Relaxed structures: AlSb

A uniaxial stress strained AlSb along [0001]. Positive strain is tensile. The atoms and the rest of the lattice relaxed, so that the only stress is the imposed one.

AlSb (P63mc), -0.75% uniaxial strain along [0001], relaxed in r2SCAN (VASP):
{"group": "P6_3mc", "cell": {"a": 4.365, "c": 7.13}, "sites": [["Al", "2b", "1/3", "2/3", 0], ["Sb", "2b", "1/3", "2/3", 0.3751]]}

AlSb (P63mc), -1.5% uniaxial strain along [0001], relaxed in r2SCAN (VASP):
{"group": "P6_3mc", "cell": {"a": 4.371, "c": 7.076}, "sites": [["Al", "2b", "1/3", "2/3", 0.9993], ["Sb", "2b", "1/3", "2/3", 0.3758]]}

AlSb (P63mc), -2.25% uniaxial strain along [0001], relaxed in r2SCAN (VASP):
{"group": "P6_3mc", "cell": {"a": 4.377, "c": 7.022}, "sites": [["Al", "2b", "1/3", "2/3", 0.9986], ["Sb", "2b", "1/3", "2/3", 0.3765]]}

AlSb (P63mc), -2.25% uniaxial strain along [0001], other dimensions held, relaxed in r2SCAN (VASP):
{"group": "P6_3mc", "cell": {"a": 4.358, "c": 7.022}, "sites": [["Al", "2b", "1/3", "2/3", 0.9989], ["Sb", "2b", "1/3", "2/3", 0.3762]]}
